Relaxed structures: BiInSe3

In a sheet of strained BiInSe3, one In atom in 7 was replaced by Ca or Ga. All runs used one cell of 35 atoms, in which the atoms relaxed at a fixed lattice.

A sheet of BiInSe3, under -0.8% of biaxial strain in its plane, relaxed in PBE:
35
Lattice="10.1702 -3.5231 0 -2.034 10.5692 0 0 0 19.6699" pbc="T T F"
Se 6.102 -1.174 6.449
Se 0 2.349 6.449
Se 4.068 2.349 6.449
Se 8.136 2.349 6.449
Se 2.034 5.872 6.449
Se 6.102 5.872 6.449
Se 0 9.395 6.449
Bi 8.136 -2.349 8.065
Bi 2.034 1.174 8.065
Bi 6.102 1.174 8.065
Bi 0 4.697 8.065
Bi 4.068 4.697 8.065
Bi 8.136 4.697 8.065
Bi 2.034 8.22 8.065
Se 0 0 10.074
Se 4.068 0 10.074
Se 8.136 0 10.074
Se 2.034 3.523 10.074
Se 6.102 3.523 10.074
Se 0 7.046 10.074
Se 4.068 7.046 10.074
In 6.102 -1.174 11.899
In 0 2.349 11.899
In 4.068 2.349 11.899
In 8.136 2.349 11.899
In 2.034 5.872 11.899
In 6.102 5.872 11.899
In 0 9.395 11.899
Se 8.136 -2.349 13.218
Se 2.034 1.174 13.218
Se 6.102 1.174 13.218
Se 0 4.697 13.218
Se 4.068 4.697 13.218
Se 8.136 4.697 13.218
Se 2.034 8.22 13.218

Ca substituting for In in a sheet of BiInSe3, under -0.8% of biaxial strain in its plane, 1 in 7, spin-polarized, relaxed in PBE:
35
Lattice="10.1702 -3.5231 0 -2.034 10.5692 0 0 0 19.6699" pbc="T T F"
Se 6.096 -1.194 6.44
Se 0 2.349 6.449
Se 8.137 2.318 6.42
Se 4.041 2.364 6.42
Se 2.02 5.887 6.44
Se 6.129 5.888 6.42
Se 0.02 9.399 6.44
Bi 8.139 -2.352 8.074
Bi 2.036 1.178 8.074
Bi 6.088 1.19 8.054
Bi -0.005 4.697 8.074
Bi 4.089 4.702 8.054
Bi 8.13 4.677 8.054
Bi 2.034 8.22 8.054
Se 8.083 0.028 10.004
Se 6.102 3.523 10.011
Se 2.085 3.555 10.004
Se 8.139 6.986 10.004
Se 4.067 0.007 10.054
Se -0.006 7.042 10.054
Se 4.075 7.043 10.054
Ca 0 2.349 11.831
In 4.052 2.279 11.936
In 8.205 2.37 11.936
In 6.05 5.92 11.936
In 6.134 -1.189 11.966
In 2.005 5.851 11.966
In -0.003 9.43 11.966
Se 6.155 1.195 13.196
Se 4.059 4.641 13.196
Se 8.092 4.733 13.196
Se 2.034 8.22 13.208
Se 8.034 -2.407 13.317
Se 2.135 1.115 13.317
Se 0.001 4.814 13.317

Ga substituting for In in a sheet of BiInSe3, under -0.8% of biaxial strain in its plane, 1 in 7, relaxed in PBE:
35
Lattice="10.1702 -3.5231 0 -2.034 10.5692 0 0 0 19.6699" pbc="T T F"
Se 6.103 -1.209 6.439
Se 0 2.349 6.416
Se 8.128 2.298 6.429
Se 4.029 2.381 6.429
Se 2.003 5.888 6.439
Se 6.15 5.89 6.429
Se 0.03 9.413 6.439
Bi 8.154 -2.367 8.03
Bi 2.041 1.199 8.03
Bi -0.025 4.692 8.03
Bi 2.034 8.22 8.038
Bi 6.138 1.16 8.071
Bi 4.038 4.673 8.071
Bi 8.13 4.736 8.071
Se 6.102 3.523 10.01
Se 4.008 0.022 10.085
Se 8.072 0.034 10.053
Se 2.095 3.561 10.053
Se 0.011 6.983 10.085
Se 8.138 6.974 10.053
Se 4.117 7.087 10.085
In 6.091 -1.131 11.811
In 8.101 2.282 11.812
In 4.028 2.413 11.812
In 2.077 5.859 11.811
In 6.178 5.874 11.812
In -0.033 9.364 11.811
Ga 0 2.349 12.774
Se 6.038 1.193 13.18
Se 8.152 4.632 13.18
Se 4.117 4.744 13.18
Se 2.034 8.22 13.159
Se 8.137 -2.339 13.27
Se 2.025 1.17 13.27
Se 0.008 4.692 13.27
